Crystal record: TiAg3 (P4/mmm)

TiAg3 was derived from TiAl3 (P4/mmm; itself made from Al by substitution) by replacing Al by Ag.

Method
Structure relaxed by r2SCAN in our DFT code. Relaxed separately: PBEsol (our DFT code).

Computing times, on virtual CPUs of a shared Intel Xeon (Granite Rapids) server
Method | k-points | One run
r2SCAN (our DFT code) | 13×13×5 | 60 s on 1 CPU
r2SCAN (VASP) | 13×13×5 | not given
PBEsol (our DFT code) | 13×13×5 | 23 s on 1 CPU
LAK (VASP) | 13×13×5 | not given
One run is the wall time to compute the 4-atom cell from scratch, at fixed geometry with those k-points, plus any analysis of its bands, orbitals and charges, which differs between methods.

The plasma energy is the unscreened one, from the bands' slopes on the Fermi surface, which was sampled on a fine grid of its own, and not on the k-mesh. It is not the plasmon's energy, which is shifted by transitions between bands. Among metals that have been measured, Drude fits to optical data mostly come within 10% of such values for simple and noble metals. They are up to about 40% lower for transition metals and their compounds, and lower still for strongly correlated ones. The mean over directions is a root mean square. The product ρλ of resistivity and mean free path follows from the Fermi surface alone, which was sampled on a fine grid of its own, and not on the k-mesh. It assumes one mean free path λ for all electrons, and gives neither ρ nor λ by itself. The smaller it is, the less resistivity a thin film's or wire's surfaces add. As a guide to real films it is rough: among metals that have been measured, fits to resistivity against thickness match it for some, and are larger for most, at times tenfold. The mean over directions is a harmonic one, and can be far from the value in any one direction: here the values in the basal plane and along c differ by a factor of up to 1.6.

Structure
The crystal is tetragonal (P4/mmm). Its primitive cell in extended XYZ format, in Å:
4
Lattice="2.851 0 0 0 2.851 0 0 0 8.4129" pbc="T T T"
Ag 0 0 0
Ag 1.425 1.425 6.289
Ag 1.425 1.425 2.124
Ti 0 0 4.206

Properties
Property | Method and value
Formation energy (eV/atom) | r2SCAN gives 0.063, PBEsol gives 0.024
Volume per atom (Å³) | r2SCAN gives 17.10, PBEsol gives 16.51
Drude plasma energy (mean over directions), in eV | r2SCAN gives 5.29, PBEsol gives 5.38
Resistivity times mean free path, ρλ (mean over directions), in 10⁻¹⁶ Ω m² | r2SCAN gives 9.38, PBEsol gives 8.83

It has no band gap in r2SCAN, and the states at the Fermi level are mainly Ti d.

Stability
At 0 K, PBEsol finds no imaginary vibration in a supercell of 128 atoms. In r2SCAN it is unstable against its elements.